Relaxed structures: Ga4AlN2As3

Films of Ga4AlN2As3 with (11-20) faces were cut to different thicknesses. Each has the bulk's composition, and bare surfaces. Indices refer to the conventional cell of the ordered crystal (R3m). The in-plane lattice was held at the bulk's, and all atoms relaxed.

Ga4AlN2As3 (R3m), relaxed in PBEsol:
{"group": "R3m", "cell": {"a": 3.657, "c": 45.612}, "sites": [["Al", "3a", 0, 0, 0.1869], ["As", "3a", 0, 0, 0.0575], ["As", "3a", 0, 0, 0.2407], ["As", "3a", 0, 0, 0.6491], ["Ga", "3a", 0, 0, 0.0049], ["Ga", "3a", 0, 0, 0.4138], ["Ga", "3a", 0, 0, 0.5962], ["Ga", "3a", 0, 0, 0.8008], ["N", "3a", 0, 0, 0.4564], ["N", "3a", 0, 0, 0.8437]]}

The (11-20) surface of Ga4AlN2As3 (R3m), 3.7 Å film, relaxed in PBEsol:
20
Lattice="15.3499 -0.0007 0 -0.8716 6.2754 0 0 0 14.8286" pbc="T T F"
As 14.335 1.127 5.949
As 1.741 4.115 6.005
As 10.647 4.375 6.06
Ga 12.289 0.229 6.981
Ga -0.274 3.187 7.082
Al 8.518 3.825 7.182
N 5.343 0.043 7.324
N 7.892 2.119 7.335
Ga 6.064 1.749 7.412
Ga 3.089 2.76 7.425
Ga 5.628 4.887 7.416
Ga 2.653 5.898 7.403
N 4.907 3.181 7.504
N 7.457 5.257 7.494
Al 8.954 0.688 7.646
Ga 0.161 0.049 7.747
Ga 11.853 3.367 7.848
As 2.177 0.977 8.823
As 11.082 1.237 8.768
As 13.9 4.265 8.88

The (11-20) surface of Ga4AlN2As3 (R3m), 5.5 Å film, relaxed in PBEsol:
30
Lattice="15.3499 -0.0007 0 -0.8716 6.2754 0 0 0 16.6572" pbc="T T F"
As 14.503 0.837 6.004
As 2.244 3.473 6.039
As 10.494 4.477 6.043
Ga 12.171 0.404 6.585
Ga -0.118 3.062 6.618
Ga 2.886 5.681 6.714
N 4.691 6.197 6.809
N 7.788 2.281 6.883
Ga 5.996 1.754 6.999
Al 8.242 4.076 6.977
Ga 15.238 0.305 8.329
As 2.349 0.558 8.329
Al 8.522 1.213 8.329
As 10.957 1.549 8.329
Ga 3.094 2.872 8.329
N 5.063 3.031 8.329
Ga 11.385 3.933 8.329
As 13.903 4.194 8.329
Ga 5.465 5.119 8.329
N 7.463 5.291 8.329
Ga 5.996 1.754 9.658
Al 8.242 4.076 9.68
N 7.788 2.281 9.774
N 4.691 6.197 9.848
Ga 2.886 5.681 9.943
Ga -0.118 3.062 10.04
Ga 12.171 0.404 10.073
As 2.244 3.473 10.618
As 10.494 4.477 10.614
As 14.503 0.837 10.653

The (11-20) surface of Ga4AlN2As3 (R3m), 7.3 Å film, relaxed in PBEsol:
40
Lattice="15.3499 -0.0007 0 -0.8716 6.2754 0 0 0 18.4858" pbc="T T F"
As 2.122 3.73 5.738
As 14.482 0.871 5.834
As 10.502 4.369 5.878
Ga -0.109 3.085 6.517
Ga 12.219 0.245 6.606
Ga 2.802 5.744 6.895
N 5.484 0 7.065
Al 8.458 3.927 7.179
Ga 6.002 1.78 7.332
N 7.836 2.198 7.272
Ga 5.638 4.903 7.784
Ga 3.031 2.96 7.906
N 4.931 3.181 7.895
Ga 11.577 3.703 7.988
Ga -0.031 0.255 8.07
As 13.969 4.162 8.263
N 7.507 5.188 8.254
Al 8.589 0.958 8.411
As 11.038 1.371 8.388
As 2.37 0.705 8.462
As 1.935 3.843 10.023
Al 8.153 4.096 10.075
As 10.602 4.509 10.098
As 14.405 1.025 10.223
N 7.943 2.05 10.232
Ga -0.467 3.392 10.415
Ga 12.013 0.565 10.497
N 5.367 0.044 10.591
Ga 2.596 6.098 10.579
Ga 6.074 1.765 10.702
Ga 5.566 4.918 11.154
N 7.4 5.335 11.214
Al 8.894 0.789 11.307
N 5.048 3.138 11.421
Ga 3.237 2.606 11.591
Ga 11.783 3.383 11.88
Ga -0.545 6.223 11.969
As 10.938 1.232 12.607
As 2.557 0.593 12.748
As 14.046 4.008 12.652
